Relaxed structures: Ag5CuSn2

Biaxial strain was applied to Ag5CuSn2 in the (001) plane. Positive strain is tensile. Indices refer to the conventional cell of the ordered crystal (Pm). The atoms and the rest of the lattice relaxed, so that the only stress is the imposed one.

Ag5CuSn2 (Pm), relaxed in PBE (Quantum ESPRESSO) (doubtful):
{"group": "Pm", "cell": {"a": 5.133, "b": 4.793, "c": 6.009, "beta": 90.24}, "sites": [["Ag", "1a", 0.1667, 0, 0.2513], ["Ag", "1a", 0.6769, 0, 0.5031], ["Ag", "1b", 0.3232, 0.5, 0.9979], ["Ag", "1b", 0.8292, 0.5, 0.2486], ["Ag", "1b", 0.845, 0.5, 0.7508], ["Cu", "1a", 0.1647, 0, 0.7492], ["Sn", "1a", 0.6691, 0, 0.9903], ["Sn", "1b", 0.3252, 0.5, 0.5089]]}

Ag5CuSn2 (Pm), +1% biaxial strain in the (001) plane, relaxed in PBE (Quantum ESPRESSO) (doubtful):
{"group": "Pm", "cell": {"a": 5.185, "b": 4.843, "c": 5.942, "beta": 90.32}, "sites": [["Ag", "1a", 0.1652, 0, 0.2513], ["Ag", "1a", 0.6779, 0, 0.5019], ["Ag", "1b", 0.3228, 0.5, 0.9992], ["Ag", "1b", 0.8304, 0.5, 0.2484], ["Ag", "1b", 0.8456, 0.5, 0.7507], ["Cu", "1a", 0.1645, 0, 0.7494], ["Sn", "1a", 0.6663, 0, 0.9906], ["Sn", "1b", 0.3272, 0.5, 0.5086]]}

Ag5CuSn2 (Pm), +2% biaxial strain in the (001) plane, relaxed in PBE (Quantum ESPRESSO) (doubtful):
{"group": "Pm", "cell": {"a": 5.236, "b": 4.891, "c": 5.889, "beta": 90.5}, "sites": [["Ag", "1a", 0.164, 0, 0.2515], ["Ag", "1a", 0.68, 0, 0.5003], ["Ag", "1b", 0.3218, 0.5, 0.0011], ["Ag", "1b", 0.8312, 0.5, 0.2482], ["Ag", "1b", 0.8465, 0.5, 0.7506], ["Cu", "1a", 0.1644, 0, 0.749], ["Sn", "1a", 0.6629, 0, 0.9902], ["Sn", "1b", 0.3293, 0.5, 0.5091]]}

Ag5CuSn2 (Pm), +3% biaxial strain in the (001) plane, relaxed in PBE (Quantum ESPRESSO) (doubtful):
{"group": "Pm", "cell": {"a": 5.288, "b": 4.939, "c": 5.841, "beta": 90.63}, "sites": [["Ag", "1a", 0.1634, 0, 0.2518], ["Ag", "1a", 0.6825, 0, 0.4991], ["Ag", "1b", 0.3207, 0.5, 0.0028], ["Ag", "1b", 0.8316, 0.5, 0.2477], ["Ag", "1b", 0.8473, 0.5, 0.7503], ["Cu", "1a", 0.1636, 0, 0.7489], ["Sn", "1a", 0.6596, 0, 0.9899], ["Sn", "1b", 0.3311, 0.5, 0.5096]]}

Ag5CuSn2 (Pm), +3% biaxial strain in the (001) plane, other dimensions held, relaxed in PBE (Quantum ESPRESSO) (doubtful):
{"group": "Pm", "cell": {"a": 5.288, "b": 4.939, "c": 6.005, "beta": 90.32}, "sites": [["Ag", "1a", 0.1647, 0, 0.2516], ["Ag", "1a", 0.6821, 0, 0.5013], ["Ag", "1b", 0.3201, 0.5, 0.0003], ["Ag", "1b", 0.8306, 0.5, 0.248], ["Ag", "1b", 0.8463, 0.5, 0.7506], ["Cu", "1a", 0.1642, 0, 0.7489], ["Sn", "1a", 0.6636, 0, 0.9901], ["Sn", "1b", 0.3283, 0.5, 0.5092]]}
